Relaxed structures: GaAs

The amount of Hf in GaAs was varied, by putting it in place of one Ga atom in cells of 48, 32 and 16 atoms. In each cell the atoms and the lattice relaxed.

Hf substituting for Ga in GaAs (P63mc), 4.17% Hf, spin-polarized, relaxed in r2SCAN (our DFT code):
{"group": "R3", "cell": {"a": 13.938, "c": 19.791}, "sites": [["As", "3a", 0, 0, 0.0405], ["As", "3a", 0, 0, 0.3753], ["As", "3a", 0, 0, 0.7055], ["As", "9b", 0.0001, 0.1756, 0.8771], ["As", "9b", 0.0005, 0.667, 0.2087], ["As", "9b", 0.0006, 0.5011, 0.3755], ["As", "9b", 0.0007, 0.5002, 0.0414], ["As", "9b", 0.0014, 0.166, 0.2082], ["As", "9b", 0.1665, 0.0013, 0.5415], ["As", "9b", 0.1667, 0.8321, 0.0419], ["Ga", "3a", 0, 0, 0.1656], ["Ga", "3a", 0, 0, 0.5], ["Ga", "9b", 0, 0.5003, 0.8334], ["Ga", "9b", 0.0002, 0.6671, 0.3334], ["Ga", "9b", 0.0003, 0.1688, 0.002], ["Ga", "9b", 0.0042, 0.5029, 0.1661], ["Ga", "9b", 0.1647, 0.4979, 0.3327], ["Ga", "9b", 0.166, 0.0001, 0.3331], ["Ga", "9b", 0.1678, 0.8301, 0.8335], ["Hf", "3a", 0, 0, 0.8363]]}

Hf substituting for Ga in GaAs (P63mc), 4.17% Hf, spin-polarized, relaxed in PBEsol (our DFT code):
{"group": "R3", "cell": {"a": 13.918, "c": 19.735}, "sites": [["As", "3a", 0, 0, 0.0419], ["As", "3a", 0, 0, 0.3732], ["As", "3a", 0, 0, 0.7067], ["As", "9b", 0.0001, 0.1757, 0.5434], ["As", "9b", 0.0006, 0.5012, 0.042], ["As", "9b", 0.0006, 0.6671, 0.8754], ["As", "9b", 0.0008, 0.5002, 0.7081], ["As", "9b", 0.0015, 0.1659, 0.8747], ["As", "9b", 0.1664, 0.0014, 0.2084], ["As", "9b", 0.1668, 0.832, 0.7085], ["Ga", "3a", 0, 0, 0.1667], ["Ga", "3a", 0, 0, 0.8318], ["Ga", "9b", 0.0003, 0.6673, 0.0001], ["Ga", "9b", 0.0003, 0.169, 0.6685], ["Ga", "9b", 0.0044, 0.5032, 0.8328], ["Ga", "9b", 0.1648, 0.4981, 0.9997], ["Ga", "9b", 0.1659, 0.0001, 0.9998], ["Ga", "9b", 0.1665, 0.8331, 0.8334], ["Ga", "9b", 0.1676, 0.8299, 0.5001], ["Hf", "3a", 0, 0, 0.5038]]}

Hf substituting for Ga in GaAs (P63mc), 6.25% Hf, spin-polarized, relaxed in r2SCAN (our DFT code):
32
Lattice="0 -6.9817 -6.6182 0 6.9779 -6.614 8.0391 0.0019 6.6161" pbc="T T T"
As 0 2.327 -10.733
Ga 2.033 1.144 -9.959
Ga 0 -2.316 -9.893
As 4.04 -2.349 -7.458
As 2.096 1.091 -7.491
As 0 4.782 -7.497
As 0 -2.333 -7.424
Hf 0 2.34 -6.663
Ga 0 -4.652 -6.598
Ga 2.039 -1.212 -6.615
Ga 6.006 -1.131 -6.612
Ga 4.029 2.332 -6.607
As 4.03 -4.646 -4.145
As 2.027 -1.155 -4.143
As 6.031 -1.179 -4.143
As 0 2.323 -4.067
As 4.01 2.334 -4.143
As 2.008 5.801 -4.141
Ga 0 -2.298 -3.35
Ga 4.02 -2.331 -3.31
Ga 6.006 1.146 -3.342
Ga 2.029 1.158 -3.28
Ga 4.019 4.649 -3.308
As 5.943 1.093 -0.875
As 6.026 -5.795 -0.813
As 3.999 -2.347 -0.842
As 2.013 1.185 -0.811
Ga 6 -1.21 0.001
Ga 2.033 -1.129 0.004
Ga 4.01 2.334 0.009
As 6.012 -1.153 2.473
Ga 6.01 1.159 3.336

Hf substituting for Ga in GaAs (P63mc), 6.25% Hf, spin-polarized, relaxed in PBEsol (our DFT code):
32
Lattice="0 -6.9599 -6.5947 0 6.9643 -6.5994 8.0391 -0.0022 6.5971" pbc="T T T"
As 0 2.327 -10.696
Ga 0 -2.306 -9.869
Ga 2.032 1.152 -9.929
As 2.097 1.094 -7.463
As 0 4.774 -7.474
As 0 -2.324 -7.403
As 4.039 -2.336 -7.435
Hf 0 2.337 -6.662
Ga 0 -4.636 -6.572
Ga 2.034 -1.21 -6.591
Ga 6.002 -1.124 -6.591
Ga 4.034 2.333 -6.588
As 4.03 -4.632 -4.126
As 2.029 -1.155 -4.127
As 6.032 -1.173 -4.126
As 0 2.317 -4.08
As 4.009 2.33 -4.129
As 2.007 5.789 -4.128
Ga 0 -2.289 -3.339
Ga 4.024 -2.321 -3.299
Ga 6.008 1.149 -3.332
Ga 2.027 1.155 -3.278
Ga 4.015 4.641 -3.301
As 5.942 1.092 -0.866
As 6.031 -5.777 -0.811
As 4 -2.338 -0.838
As 2.008 1.185 -0.813
Ga 6.005 -1.212 0.006
Ga 2.037 -1.126 0.006
Ga 4.005 2.331 0.009
As 6.01 -1.157 2.47
Ga 6.012 1.152 3.319

Hf substituting for Ga in GaAs (P63mc), 12.5% Hf, relaxed in r2SCAN (our DFT code):
16
Lattice="-4.0559 -0.0016 -6.634 4.0559 -0.0016 -6.634 -4.0559 -7.0273 -0.0017" pbc="T T T"
As -4.056 -4.685 -10.777
As -2.009 -1.181 -10.791
Ga -2.04 -5.879 -9.966
Ga 0 -2.312 -9.908
As -6.135 -5.903 -7.493
As -1.977 -5.903 -7.493
As -4.056 -2.271 -7.538
As 0 -2.339 -7.444
Hf -4.056 -4.674 -6.636
Ga 0 -4.683 -6.635
Ga -2.027 -1.188 -6.633
Ga 2.027 -1.188 -6.633
As -2.047 -1.179 -4.157
As -4.056 -4.662 -4.04
Ga 0 -2.323 -3.374
Ga -2.016 -5.877 -3.332

Hf substituting for Ga in GaAs (P63mc), 12.5% Hf, relaxed in PBEsol (our DFT code):
16
Lattice="-4.0486 -0.0022 -6.6117 4.0486 -0.0022 -6.6117 -4.0486 -7.0119 -0.0023" pbc="T T T"
As -2.004 -1.179 -10.753
As -4.049 -4.674 -10.737
Ga -2.037 -5.865 -9.936
Ga 0 -2.307 -9.875
As -6.124 -5.892 -7.466
As -1.973 -5.892 -7.466
As -4.049 -2.268 -7.514
As 0 -2.337 -7.418
Hf -4.049 -4.665 -6.617
Ga 0 -4.673 -6.61
Ga -2.022 -1.189 -6.61
Ga 2.022 -1.189 -6.61
As -2.045 -1.176 -4.141
As -4.049 -4.65 -4.031
Ga 0 -2.316 -3.367
Ga -2.012 -5.863 -3.325

Hf substituting for Ga in GaAs (P63mc), 12.5% Hf, relaxed in LDA (GPAW):
16
Lattice="-4.0254 -0.0017 -6.575 4.0254 -0.0017 -6.575 -4.0254 -6.9732 -0.0018" pbc="T T T"
As -4.025 -4.647 -10.678
As -1.992 -1.171 -10.693
Ga -2.025 -5.831 -9.88
Ga 0 -2.294 -9.82
As -4.025 -2.263 -7.47
As -6.084 -5.855 -7.422
As -1.967 -5.855 -7.422
As 0 -2.323 -7.376
Hf -4.025 -4.64 -6.579
Ga 0 -4.647 -6.573
Ga -2.012 -1.182 -6.574
Ga 2.012 -1.182 -6.574
As -2.033 -1.169 -4.118
As -4.025 -4.624 -4.015
Ga -2.001 -5.83 -3.305
Ga 0 -2.302 -3.348
